Computed properties of Ti4Rh5Ni (P4/mmm)

This crystal was derived from Ti4Co5Ni (P4/mmm) by replacing Co by Rh.

How was it computed?
We optimised the atoms and lattice with plane-wave PBEsol, keeping the symmetry. For comparison we relaxed it with the machine-learned potential MACE-MPA-0 and r2SCAN.

Computing times, on virtual CPUs of a shared Intel Xeon (Granite Rapids) server
Method | k-points | One run
PBEsol | 10×10×2 | 3.2 min on 2 CPUs
r2SCAN | 10×10×2 | 1.9 min on 4 CPUs
MACE-MPA-0 | n/a | under 1 s on 1 CPU
One run is the wall time to compute the 10-atom cell from scratch, at fixed geometry with those k-points, plus any analysis of its bands, orbitals and charges, which differs between methods.

A machine-learned potential finds that this structure, once disturbed, distorts and gains at least 14 meV per atom. The density of states is a broadened average over interpolated bands, and can be 20% or more from the value at the Fermi level itself. The spins were started parallel, and another order may lie lower.

Where are the atoms?
The crystal is tetragonal (P4/mmm). Its primitive cell in extended XYZ format, in Å:
10
Lattice="0 -2.2087 2.2087 0 2.2087 2.2087 -14.3287 0 0" pbc="T T T"
Ti -2.592 0 2.209
Ti -5.66 0 2.209
Ti -8.669 0 2.209
Ti -11.737 0 2.209
Rh -12.981 0 0
Rh -1.347 0 0
Rh -4.215 0 0
Rh -7.164 0 0
Rh -10.114 0 0
Ni 0 0 2.209

What is known of its stability?
At 0 K, MACE-MPA-0 finds it unstable against strain.

What does the calculation predict?
Property | Method and value
Formation energy (eV/atom) | PBEsol gives −0.652, MACE-MPA-0 gives −0.660, r2SCAN gives −0.702
Spin moment per atom (μB) | PBEsol gives 0.02, r2SCAN gives 0.06
Volume per atom (Å³) | PBEsol gives 13.98, MACE-MPA-0 gives 14.59, r2SCAN gives 14.25
Density of states at E_F (states/eV per atom) | PBEsol gives 0.99, r2SCAN gives 0.85

It has no band gap in PBEsol, and the states at the Fermi level are mainly Ti d, Rh d and Ni d.